Relaxed structures: As

Biaxial strain was applied to a sheet of pure As in its plane. Positive strain is tensile. Only the atoms relaxed in the strained cells.

A sheet of As, relaxed in MS2 (GPAW) (doubtful: it relaxed to a cell whose proportions differ from the given one's by over 8%):
4
Lattice="3.63 0 0 0 4.6893 0 0 0 15.3448" pbc="T T F"
As 1.815 0.334 6.492
As 0 2.011 6.492
As 0 2.679 8.852
As 1.815 4.355 8.852

A sheet of As, relaxed in PBE+D3 (CP2K):
4
Lattice="3.7505 0 0 0 4.5009 0 0 0 15.3448" pbc="T T F"
As 1.875 0.276 6.454
As 0 1.974 6.454
As 0 2.527 8.891
As 1.875 4.225 8.891

A sheet of As, -2% biaxial strain in its plane, relaxed in LDA (GPAW):
4
Lattice="3.6436 0 0 0 4.1774 0 0 0 15.3448" pbc="T T F"
As 1.822 0.21 6.466
As 0 1.879 6.466
As 0 2.299 8.879
As 1.822 3.967 8.879

A sheet of As, -2% biaxial strain in its plane, relaxed in PBEsol (Quantum ESPRESSO):
4
Lattice="3.6561 0 0 0 4.2638 0 0 0 15.3448" pbc="T T F"
As 1.828 0.221 6.463
As 0 1.911 6.463
As 0 2.353 8.882
As 1.828 4.043 8.882

A sheet of As, -2% biaxial strain in its plane, relaxed in PBE+D3 (CP2K):
4
Lattice="3.6751 0 0 0 4.4125 0 0 0 15.3448" pbc="T T F"
As 1.838 0.249 6.45
As 0 1.957 6.45
As 0 2.456 8.895
As 1.838 4.163 8.895

A sheet of As, -1% biaxial strain in its plane, relaxed in LDA (GPAW):
4
Lattice="3.6808 0 0 0 4.2201 0 0 0 15.3448" pbc="T T F"
As 1.84 0.221 6.471
As 0 1.889 6.471
As 0 2.331 8.874
As 1.84 3.999 8.874

A sheet of As, -1% biaxial strain in its plane, relaxed in PBEsol (Quantum ESPRESSO):
4
Lattice="3.6934 0 0 0 4.3073 0 0 0 15.3448" pbc="T T F"
As 1.847 0.234 6.465
As 0 1.92 6.465
As 0 2.387 8.88
As 1.847 4.074 8.88

A sheet of As, -1% biaxial strain in its plane, relaxed in PBE+D3 (CP2K):
4
Lattice="3.7126 0 0 0 4.4575 0 0 0 15.3448" pbc="T T F"
As 1.856 0.263 6.452
As 0 1.966 6.452
As 0 2.492 8.893
As 1.856 4.195 8.893

A sheet of As, +1% biaxial strain in its plane, relaxed in LDA (GPAW):
4
Lattice="3.7551 0 0 0 4.3053 0 0 0 15.3448" pbc="T T F"
As 1.878 0.246 6.475
As 0 1.907 6.475
As 0 2.399 8.87
As 1.878 4.059 8.87

A sheet of As, +1% biaxial strain in its plane, relaxed in PBEsol (Quantum ESPRESSO):
4
Lattice="3.7681 0 0 0 4.3944 0 0 0 15.3448" pbc="T T F"
As 1.884 0.26 6.469
As 0 1.937 6.469
As 0 2.457 8.876
As 1.884 4.134 8.876

A sheet of As, +1% biaxial strain in its plane, relaxed in MS2 (GPAW) (doubtful: it relaxed to a cell whose proportions differ from the given one's by over 8%):
4
Lattice="3.6663 0 0 0 4.736 0 0 0 15.3448" pbc="T T F"
As 1.833 0.348 6.496
As 0 2.02 6.496
As 0 2.716 8.849
As 1.833 4.388 8.849

A sheet of As, +1% biaxial strain in its plane, relaxed in PBE+D3 (CP2K):
4
Lattice="3.7876 0 0 0 4.5476 0 0 0 15.3448" pbc="T T F"
As 1.894 0.29 6.457
As 0 1.983 6.457
As 0 2.564 8.888
As 1.894 4.257 8.888

A sheet of As, +2% biaxial strain in its plane, relaxed in LDA (GPAW):
4
Lattice="3.7923 0 0 0 4.348 0 0 0 15.3448" pbc="T T F"
As 1.896 0.259 6.477
As 0 1.915 6.477
As 0 2.433 8.868
As 1.896 4.089 8.868

A sheet of As, +2% biaxial strain in its plane, relaxed in PBEsol (Quantum ESPRESSO):
4
Lattice="3.8054 0 0 0 4.4379 0 0 0 15.3448" pbc="T T F"
As 1.903 0.273 6.471
As 0 1.946 6.471
As 0 2.492 8.874
As 1.903 4.164 8.874

A sheet of As, +2% biaxial strain in its plane, relaxed in PBE+D3 (CP2K):
4
Lattice="3.8251 0 0 0 4.5926 0 0 0 15.3448" pbc="T T F"
As 1.913 0.304 6.46
As 0 1.992 6.46
As 0 2.601 8.885
As 1.913 4.288 8.885
